Trigonal HfZr2Ge2O10 from first principles

HfZr2Ge2O10 was derived from HfZr2Ti2O10 (R-3m; itself made from ZrO2 by substitution) by replacing Ti by Ge.

How was it computed?
PBE: plane-wave DFT (VASP), gave the structure
MACE-MPA-0: machine-learned potential, relaxed for itself

Computing times, on virtual CPUs of a shared server
Method | k-points | One run
PBE (VASP) | 10×10×10 | 3.5 min on 8 CPUs
MACE-MPA-0 | n/a | under 1 s on 1 CPU
One run is the wall time to compute the 15-atom cell from scratch, at fixed geometry with those k-points, plus any analysis of its bands, orbitals and charges, which differs between methods.

A machine-learned potential finds that this structure, once disturbed, distorts and gains at least 216 meV per atom.

Where are the atoms?
The crystal is trigonal (R-3m). Its primitive cell in POSCAR format:
HfZr2Ge2O10
1.0
1.7651 3.0572 0
-1.7651 3.0572 0
0 -2.0382 14.5409
O Ge Zr Hf
10 2 2 1
Direct
0.054 0.054 0.162
0.753 0.753 0.259
0.4493 0.4493 0.3479
0.1488 0.1488 0.4465
0.8512 0.8512 0.5535
0.5507 0.5507 0.6521
0.247 0.247 0.741
0.946 0.946 0.838
0.6491 0.6491 0.9472
0.3509 0.3509 0.0528
0.1011 0.1011 0.3033
0.8989 0.8989 0.6967
0.7022 0.7022 0.1067
0.2978 0.2978 0.8933
0.5 0.5 0.5

Hf has 8 O at 2.18 to 2.21 Å; Zr has 8 O at 2.18 to 2.32 Å; Ge has 8 O at 2.06 to 2.14 Å.

What is known of its stability?
At 0 K, MACE-MPA-0 finds it unstable, with imaginary vibration at the zone centre (down to 114i cm⁻¹).

What does the calculation predict?
Band gap (eV): PBE gives 1.71
Formation energy (eV/atom): PBE gives −2.402, MACE-MPA-0 gives −2.581
Volume per atom (Å³): PBE gives 10.46, MACE-MPA-0 gives 10.48
Harmonic-mean electron mass (m_e): PBE gives 0.654
Harmonic-mean hole mass (m_e): PBE gives 1.07

In PBE the gap is indirect; the valence edge is mainly O p; the conduction edge is mainly O p and Ge s.